Relaxed structures: Ni2AsBi

Films of Ni2AsBi with (11-20) faces were cut to different thicknesses. Each has the bulk's composition, and bare surfaces. Indices refer to the conventional cell of the ordered crystal (P-6m2). The in-plane lattice was held at the bulk's, and all atoms relaxed.

Ni2AsBi (P-6m2), relaxed in r2SCAN (VASP):
{"group": "P-6m2", "cell": {"a": 3.813, "c": 5.312}, "sites": [["As", "1b", 0, 0, 0.5], ["Bi", "1e", "2/3", "1/3", 0], ["Ni", "2h", "1/3", "2/3", 0.2753]]}

The (11-20) surface of Ni2AsBi (P-6m2), 3.8 Å film, relaxed in r2SCAN (VASP):
8
Lattice="5.3118 0 0 0 6.6038 0 0 0 14.9029" pbc="T T F"
Bi 0 3.852 6.038
As 2.656 0.55 6.495
Ni 1.387 2.201 7.452
Ni 3.925 2.201 7.452
Ni 1.387 5.503 7.451
Ni 3.925 5.503 7.451
As 2.656 3.852 8.408
Bi 0 0.55 8.865

The (11-20) surface of Ni2AsBi (P-6m2), 3.8 Å film, relaxed in PBEsol (VASP):
8
Lattice="5.2318 0 0 0 6.5921 0 0 0 14.9029" pbc="T T F"
Bi 0 3.845 6.028
As 2.616 0.55 6.482
Ni 1.356 2.197 7.452
Ni 3.876 2.197 7.452
Ni 1.356 5.493 7.451
Ni 3.876 5.493 7.451
As 2.616 3.846 8.421
Bi 0 0.549 8.875

The (11-20) surface of Ni2AsBi (P-6m2), 5.7 Å film, relaxed in r2SCAN (VASP):
12
Lattice="5.3118 0 0 0 6.6038 0 0 0 16.8059" pbc="T T F"
Bi 0 3.345 6.267
As 2.656 0.979 6.697
Ni 1.452 5.482 6.808
Ni 3.86 5.482 6.808
Bi 0 0.169 8.403
Ni 1.422 2.287 8.403
Ni 3.89 2.287 8.403
As 2.656 4.3 8.403
Ni 1.452 5.482 9.997
Ni 3.86 5.482 9.997
As 2.656 0.979 10.109
Bi 0 3.345 10.539

The (11-20) surface of Ni2AsBi (P-6m2), 7.6 Å film, relaxed in r2SCAN (VASP):
16
Lattice="5.3118 0 0 0 6.6038 0 0 0 18.7088" pbc="T T F"
Bi 0 3.373 6.233
As 2.656 0.907 6.609
Ni 1.444 5.487 6.819
Ni 3.868 5.487 6.819
Ni 1.432 2.255 8.226
Ni 3.879 2.255 8.226
As 2.656 4.372 8.437
Bi 0 0.078 8.513
Bi 0 3.379 10.196
As 2.656 1.07 10.272
Ni 1.432 5.557 10.482
Ni 3.879 5.557 10.482
Ni 1.444 2.185 11.89
Ni 3.868 2.185 11.89
As 2.656 4.209 12.1
Bi 0 0.071 12.476

The (11-20) surface of Ni2AsBi (P-6m2), 7.6 Å film, relaxed in PBEsol (VASP):
16
Lattice="5.2318 0 0 0 6.5921 0 0 0 18.7088" pbc="T T F"
Bi 0 3.343 6.248
As 2.616 0.915 6.631
Ni 1.409 5.475 6.792
Ni 3.823 5.475 6.792
Ni 1.405 2.256 8.246
Ni 3.827 2.256 8.246
As 2.616 4.378 8.443
Bi 0 0.073 8.51
Bi 0 3.369 10.199
As 2.616 1.082 10.266
Ni 1.405 5.552 10.463
Ni 3.827 5.552 10.463
Ni 1.409 2.179 11.917
Ni 3.823 2.179 11.917
As 2.616 4.211 12.078
Bi 0 0.047 12.461
